Relaxed structures: Cd2HgSeTe2

In Cd2HgSeTe2, every Cd atom was replaced by Mg or Zn. Each began in the structure of Cd2HgSeTe2, and the atoms and the lattice relaxed within its symmetry.

Mg2HgSeTe2 (I-4m2), held on the lattice of Cd2HgSeTe2, relaxed in PBEsol (VASP):
{"group": "I-4m2", "cell": {"a": 4.522, "c": 18.951}, "sites": [["Hg", "2a", 0, 0, 0], ["Mg", "4e", 0, 0, 0.3228], ["Se", "2c", 0, 0.5, 0.25], ["Te", "4f", 0, 0.5, 0.59]]}
